Monoclinic Co3PtCu4 from first principles

The starting structure is that of Cu (Fm-3m), with 3/8 of the Cu replaced by Co and 1/8 of the Cu replaced by Pt in one ordered arrangement.

r2SCAN: meta-GGA DFT (VASP), gave the structure
PBEsol: plane-wave DFT (VASP), relaxed for itself
PET-OMat-S: machine-learned potential, relaxed for itself
OFR2: meta-GGA DFT (VASP), at the r2SCAN geometry

Computing times, on virtual CPUs of a shared Intel Xeon server
Method | k-points | One run
r2SCAN (VASP) | 8×15×6 | not given
PBEsol (VASP) | 8×15×6 | not given
OFR2 (VASP) | 8×15×6 | not given
PET-OMat-S | n/a | under 1 s on 1 CPU
PBEsol+DMFT (w2dynamics) | 14×6×6 | 8.2 min on 16 CPUs
One run is the wall time to compute the 8-atom cell from scratch, at fixed geometry with those k-points, plus any analysis of its bands, orbitals and charges, which differs between methods. DMFT's k-points and times are for primitive cells, which can have fewer atoms, and one run covers its bands and all the iterations of its loop.

r2SCAN tends to overstate a metal's moments. OFR2 is an orbital-free form of r2SCAN, made for metals, which takes the density's Laplacian in place of the kinetic energy density. The density of states is a broadened average over interpolated bands, and can be 20% or more from the value at the Fermi level itself. The spins were started parallel, and another order may lie lower.

Property | Method and value
Formation energy (eV/atom) | r2SCAN gives 0.060, PBEsol gives 0.088, PET-OMat-S gives 0.073
Spin moment per atom (μB) | r2SCAN gives 0.73, PBEsol gives 0.61, OFR2 gives 0.68
Volume per atom (Å³) | r2SCAN gives 11.97, PBEsol gives 11.59, PET-OMat-S gives 12.07
Bulk modulus (GPa) | PET-OMat-S gives 164
Density of states at E_F (states/eV per atom) | r2SCAN gives 0.61, PBEsol gives 0.97, OFR2 gives 0.84

It has no band gap in r2SCAN, and the states at the Fermi level are mainly Co d. Dynamical mean-field theory (PBEsol+DMFT in w2dynamics; U = 7.3 eV and J = 0.88 eV on Co d) describes the paramagnet at 600 K. Such results depend on U and J. The paramagnet is a metal whose quasiparticles are damped, so its mass enhancement is rough. It has a mass enhancement of 3.7 and unscreened d moments of up to 1.3 μB.

At 0 K, PET-OMat-S finds no imaginary vibration in a supercell of 64 atoms. In r2SCAN it is unstable against its elements.

The crystal is monoclinic (P2/m). Its primitive cell in extended XYZ format, in Å:
8
Lattice="5.2836 0 -0.0145 0 2.6208 0 -0.0848 0 6.9173" pbc="T T T"
Co 3.88 1.31 1.707
Co 1.319 1.31 5.196
Co 2.642 0 -0.007
Cu -0.042 0 3.459
Cu 2.599 0 3.451
Cu 3.87 1.31 5.099
Cu 1.328 1.31 1.804
Pt 0 0 0